Relaxed structures: BiSF

The amount of O in a sheet of BiSF was varied, by putting it in place of one S atom in cells of 36, 21 and 12 atoms. In each cell the atoms and the in-plane lattice relaxed.

A sheet of BiSF, relaxed in HSE06 (VASP):
3
Lattice="3.9125 0 0 -1.9562 3.3883 0 0 0 15.2579" pbc="T T F"
F 1.956 1.129 6.334
Bi 0 0 7.358
S 0 2.259 8.831

A sheet of BiSF, relaxed in PBEsol (GPAW):
3
Lattice="3.8642 0 0 -1.9321 3.3465 0 0 0 15.2579" pbc="T T F"
F 1.932 1.116 6.299
Bi 0 0 7.354
S 0 2.231 8.869

A sheet of BiSF, relaxed in r2SCAN (VASP):
3
Lattice="3.9192 0 0 -1.9596 3.3941 0 0 0 15.2579" pbc="T T F"
F 1.96 1.131 6.33
Bi 0 0 7.352
S 0 2.263 8.84

O substituting for S in a sheet of BiSF, 8.33% O, relaxed in HSE06 (VASP):
36
Lattice="0 13.4791 0 -11.6732 -6.7395 0 0 0 15.2579" pbc="T T F"
F -1.996 1.094 6.242
F 0 4.552 6.242
F -9.677 7.833 6.242
F -7.818 -2.267 6.357
F -5.893 1.125 6.381
F -9.698 1.171 6.381
F -7.756 4.444 6.381
F -3.855 4.472 6.357
F -5.781 7.865 6.381
F -1.975 7.91 6.381
F -3.917 11.183 6.381
F 0 11.274 6.357
Bi -9.811 -3.418 7.272
Bi 0 0.096 7.272
Bi -1.862 3.322 7.272
Bi -5.859 -3.381 7.428
Bi -7.803 -0.014 7.428
Bi -3.907 -0.009 7.397
Bi -9.729 3.395 7.428
Bi -5.814 3.359 7.428
Bi -7.766 6.73 7.397
Bi -3.87 6.726 7.428
Bi 0 6.758 7.397
Bi -1.944 10.134 7.428
O 0 2.247 7.98
S -7.874 -4.518 8.85
S -9.795 -1.191 8.85
S -1.921 -1.031 8.85
S -3.799 2.222 8.85
S -1.878 5.549 8.85
S -9.752 5.708 8.85
S -5.848 -1.13 8.906
S -7.782 2.247 8.908
S -5.826 5.61 8.906
S -3.891 8.986 8.908
S 0 8.999 8.906

O substituting for S in a sheet of BiSF, 8.33% O, relaxed in PBEsol (GPAW):
36
Lattice="0 13.314 0 -11.5303 -6.657 0 0 0 15.2579" pbc="T T F"
F -1.982 1.074 6.212
F 0 4.508 6.212
F -9.548 7.731 6.212
F -7.71 -2.233 6.32
F -5.814 1.111 6.348
F -9.583 1.151 6.348
F -7.664 4.395 6.348
F -3.82 4.424 6.32
F -5.717 7.768 6.348
F -1.948 7.808 6.348
F -3.866 11.052 6.348
F 0 11.122 6.32
Bi -9.681 -3.37 7.265
Bi 0 0.083 7.265
Bi -1.85 3.287 7.265
Bi -5.788 -3.338 7.427
Bi -7.707 -0.015 7.427
Bi -3.861 -0.01 7.391
Bi -5.743 3.319 7.427
Bi -9.611 3.353 7.427
Bi -7.669 6.647 7.391
Bi -3.824 6.642 7.427
Bi 0 6.678 7.391
Bi -1.919 10.01 7.427
O 0 2.219 8.017
S -7.781 -4.456 8.885
S -9.671 -1.182 8.885
S -5.775 -1.115 8.945
S -1.89 -1.019 8.885
S -7.687 2.219 8.948
S -3.749 2.201 8.885
S -5.755 5.542 8.945
S -1.859 5.475 8.885
S -9.64 5.638 8.885
S -3.843 8.876 8.948
S 0 8.888 8.945

O substituting for S in a sheet of BiSF, 8.33% O, relaxed in r2SCAN (VASP):
36
Lattice="0 13.4952 0 -11.6872 -6.7476 0 0 0 15.2579" pbc="T T F"
F -2.006 1.091 6.234
F 0 4.566 6.234
F -9.681 7.838 6.234
F -7.821 -2.266 6.352
F -5.898 1.127 6.379
F -9.71 1.171 6.379
F -7.766 4.45 6.379
F -3.867 4.482 6.352
F -5.789 7.875 6.379
F -1.978 7.918 6.379
F -3.921 11.197 6.379
F 0 11.28 6.352
Bi -9.819 -3.42 7.259
Bi 0 0.092 7.259
Bi -1.868 3.328 7.259
Bi -5.866 -3.383 7.428
Bi -7.811 -0.015 7.428
Bi -3.912 -0.009 7.389
Bi -9.742 3.398 7.428
Bi -5.821 3.364 7.428
Bi -7.776 6.738 7.389
Bi -3.876 6.733 7.428
Bi 0 6.766 7.389
Bi -1.945 10.146 7.428
O 0 2.249 7.977
S -7.89 -4.521 8.857
S -9.808 -1.198 8.857
S -5.853 -1.13 8.92
S -1.918 -1.028 8.857
S -7.791 2.249 8.924
S -3.797 2.227 8.857
S -1.879 5.549 8.857
S -5.834 5.617 8.92
S -9.769 5.719 8.857
S -3.896 8.997 8.924
S 0 9.008 8.92

O substituting for S in a sheet of BiSF, 14.3% O, relaxed in HSE06 (VASP):
21
Lattice="7.7545 6.7156 0 -9.6931 3.3578 0 0 0 15.2579" pbc="T T F"
F -1.99 1.084 6.298
F -7.698 4.45 6.298
F -0.005 4.54 6.298
F 3.852 4.398 6.382
F -3.796 4.495 6.382
F 1.939 7.835 6.38
F -1.995 7.896 6.382
Bi -0.003 0.093 7.338
Bi -1.857 3.314 7.338
Bi 1.86 3.309 7.338
Bi -5.775 3.355 7.432
Bi 3.855 6.681 7.432
Bi -0.019 6.752 7.432
Bi -3.877 6.716 7.471
O 0 2.239 8.058
S -3.808 2.2 8.891
S -1.899 5.549 8.908
S -5.877 5.586 8.908
S 1.871 5.556 8.891
S 5.837 5.655 8.908
S -0.001 9.033 8.891

O substituting for S in a sheet of BiSF, 14.3% O, relaxed in PBEsol (GPAW):
21
Lattice="7.658 6.632 0 -9.5724 3.316 0 0 0 15.2579" pbc="T T F"
F -1.981 1.062 6.265
F -7.587 4.386 6.265
F -3.769 4.442 6.342
F 3.817 4.359 6.342
F -0.005 4.5 6.265
F -1.963 7.779 6.342
F 1.914 7.737 6.356
Bi 0.001 0.08 7.326
Bi -1.846 3.275 7.326
Bi 1.845 3.277 7.326
Bi -5.704 3.316 7.437
Bi 3.809 6.597 7.437
Bi -0.02 6.666 7.437
Bi -3.829 6.632 7.465
O 0 2.211 8.087
S -3.75 2.18 8.934
S -5.811 5.53 8.944
S -1.883 5.466 8.944
S 1.848 5.473 8.934
S 5.78 5.584 8.944
S -0.013 8.927 8.934

O substituting for S in a sheet of BiSF, 14.3% O, relaxed in r2SCAN (VASP):
21
Lattice="7.7601 6.7204 0 -9.7001 3.3602 0 0 0 15.2579" pbc="T T F"
F -2.003 1.078 6.29
F -7.692 4.447 6.29
F -0.005 4.556 6.29
F 3.866 4.408 6.375
F -3.811 4.505 6.375
F 1.94 7.84 6.384
F -1.996 7.888 6.375
Bi -0.001 0.087 7.324
Bi -1.864 3.317 7.324
Bi 1.865 3.316 7.324
Bi -5.78 3.36 7.435
Bi 3.86 6.686 7.435
Bi -0.02 6.755 7.435
Bi -3.88 6.72 7.471
O 0 2.24 8.052
S -3.801 2.206 8.905
S -1.901 5.54 8.92
S 1.871 5.549 8.905
S -5.891 5.597 8.92
S 5.853 5.664 8.92
S -0.01 9.046 8.905

O substituting for S in a sheet of BiSF, 25% O, relaxed in HSE06 (VASP):
12
Lattice="7.7031 0 0 -3.8516 6.6711 0 0 0 15.2579" pbc="T T F"
F 1.903 1.125 6.325
F 5.8 1.125 6.325
F 0 4.421 6.325
F 3.852 4.447 6.418
Bi 0 0.075 7.417
Bi -1.861 3.298 7.417
Bi 1.861 3.298 7.417
Bi 3.852 0 7.465
O 0 2.224 8.156
S 3.852 2.193 8.941
S -1.899 5.575 8.941
S 1.899 5.575 8.941

O substituting for S in a sheet of BiSF, 25% O, relaxed in PBEsol (GPAW):
12
Lattice="7.6081 0 0 -3.804 6.5888 0 0 0 15.2579" pbc="T T F"
F 1.894 1.103 6.294
F 5.714 1.103 6.294
F 0 4.384 6.294
F 3.804 4.393 6.374
Bi 0 0.063 7.414
Bi -1.848 3.263 7.414
Bi 1.848 3.263 7.414
Bi 3.804 0 7.458
O 0 2.196 8.199
S 3.804 2.176 8.978
S -1.884 5.501 8.978
S 1.884 5.501 8.978

O substituting for S in a sheet of BiSF, 25% O, relaxed in r2SCAN (VASP):
12
Lattice="7.706 0 0 -3.853 6.6736 0 0 0 15.2579" pbc="T T F"
F 1.91 1.122 6.319
F 5.796 1.122 6.319
F 0 4.43 6.319
F 3.853 4.449 6.408
Bi 0 0.07 7.414
Bi -1.866 3.302 7.414
Bi 1.866 3.302 7.414
Bi 3.853 0 7.457
O 0 2.225 8.166
S 3.853 2.197 8.953
S -1.902 5.575 8.953
S 1.902 5.575 8.953
